Relaxed structures: FeNi5

A uniaxial stress strained FeNi5 along [0001]. Positive strain is tensile. Indices refer to the conventional cell of the ordered crystal (P-3m1). On the cubic axes of the simpler crystal in which Fe and Ni aren't told apart, [0001] is of the type <111>. The atoms and the rest of the lattice relaxed, so that the only stress is the imposed one.

FeNi5 (P-3m1), -2.4% uniaxial strain along [0001], spin-polarized, relaxed in PBE (VASP):
{"group": "P-3m1", "cell": {"a": 2.51, "c": 11.964}, "sites": [["Fe", "1a", 0, 0, 0], ["Ni", "1b", 0, 0, 0.5], ["Ni", "2d", "1/3", "2/3", 0.1675], ["Ni", "2d", "1/3", "2/3", 0.665]]}

FeNi5 (P-3m1), -1.2% uniaxial strain along [0001], spin-polarized, relaxed in PBE (VASP):
{"group": "P-3m1", "cell": {"a": 2.502, "c": 12.111}, "sites": [["Fe", "1a", 0, 0, 0], ["Ni", "1b", 0, 0, 0.5], ["Ni", "2d", "1/3", "2/3", 0.1674], ["Ni", "2d", "1/3", "2/3", 0.6651]]}

FeNi5 (P-3m1), +1.2% uniaxial strain along [0001], spin-polarized, relaxed in PBE (VASP):
{"group": "P-3m1", "cell": {"a": 2.489, "c": 12.405}, "sites": [["Fe", "1a", 0, 0, 0], ["Ni", "1b", 0, 0, 0.5], ["Ni", "2d", "1/3", "2/3", 0.1673], ["Ni", "2d", "1/3", "2/3", 0.6652]]}

FeNi5 (P-3m1), +2.4% uniaxial strain along [0001], spin-polarized, relaxed in PBE (VASP):
{"group": "P-3m1", "cell": {"a": 2.483, "c": 12.552}, "sites": [["Fe", "1a", 0, 0, 0], ["Ni", "1b", 0, 0, 0.5], ["Ni", "2d", "1/3", "2/3", 0.1672], ["Ni", "2d", "1/3", "2/3", 0.6653]]}

FeNi5 (P-3m1), +2.4% uniaxial strain along [0001], other dimensions held, spin-polarized, relaxed in PBE (VASP):
{"group": "P-3m1", "cell": {"a": 2.495, "c": 12.552}, "sites": [["Fe", "1a", 0, 0, 0], ["Ni", "1b", 0, 0, 0.5], ["Ni", "2d", "1/3", "2/3", 0.1672], ["Ni", "2d", "1/3", "2/3", 0.6652]]}
